Computed properties of Ti6SnPb (Pm-3)

Ti6SnPb was modelled from Ti3Sn (Pm-3n) by making a 1 + 1 superlattice of Sn and Pb (111) planes.

We optimised the atoms and lattice with plane-wave r2SCAN in our DFT code, keeping the symmetry. For comparison we relaxed it with the hybrid HSE06 (our DFT code), PBEsol (our DFT code) and the machine-learned potential MACE-MPA-0.

Computing times, on virtual CPUs of a shared AMD EPYC server
Method | k-points | One run
r2SCAN (our DFT code) | 7×7×7 | 30 s on 1 CPU
r2SCAN (VASP) | 7×7×7 | not given
PBEsol (our DFT code) | 7×7×7 | 19 s on 1 CPU
rMS-RPBEl (VASP) | 7×7×7 | not given
r2SCAN+rVV10 (our DFT code) | 7×7×7 | 37 s on 1 CPU
HSE03 (our DFT code) | 7×7×7 | 41 s on 8 CPUs
HSE06 (our DFT code) | 7×7×7 | 40 s on 8 CPUs
MACE-MPA-0 | n/a | under 1 s on 1 CPU
PBEsol+DMFT (w2dynamics) | 8×8×8 | not given
One run is the wall time to compute the 8-atom cell from scratch, at fixed geometry with those k-points, plus any analysis of its bands, orbitals and charges, which differs between methods. DMFT's k-points and times are for primitive cells, which can have fewer atoms, and one run covers its bands and all the iterations of its loop.

HSE06 tends to make a metal's bands too wide and its moments too large, so a GGA is often nearer to measurement. The density of states is a broadened average over interpolated bands, and can be 20% or more from the value at the Fermi level itself.

data_Ti6SnPb
_symmetry_space_group_name_H-M 'Pm-3'
_symmetry_Int_Tables_number 200
_cell_length_a 5.252
_cell_length_b 5.252
_cell_length_c 5.252
_cell_angle_alpha 90
_cell_angle_beta 90
_cell_angle_gamma 90
loop_
_atom_site_label
_atom_site_fract_x
_atom_site_fract_y
_atom_site_fract_z
Ti1 0 0.5 0.2516
Pb1 0 0 0
Sn1 0.5 0.5 0.5

Method | Formation energy (eV/atom) | Volume per atom (Å³) | Bulk modulus (GPa) | Density of states within 0.4 eV of E_F (states/eV per atom)
r2SCAN | −0.228 | 18.11 | n/a | 1.42
HSE06 | −0.177 | 17.98 | n/a | 1.18
PBEsol | −0.241 | 17.60 | n/a | 1.49
MACE-MPA-0 | −0.194 | 18.19 | 110 | n/a

It has no band gap in r2SCAN, and the states at the Fermi level are mainly Ti d. It has none in HSE03 or HSE06 either. Dynamical mean-field theory (PBEsol+DMFT in w2dynamics; U = 3.7 eV and J = 0.57 eV on Ti d) describes the paramagnet at 600 K. Such results depend on U and J. The paramagnet is a Fermi liquid. It has a mass enhancement of 1.4 and no large unscreened d moment.

At 0 K, PBEsol finds no imaginary vibration at the zone centre.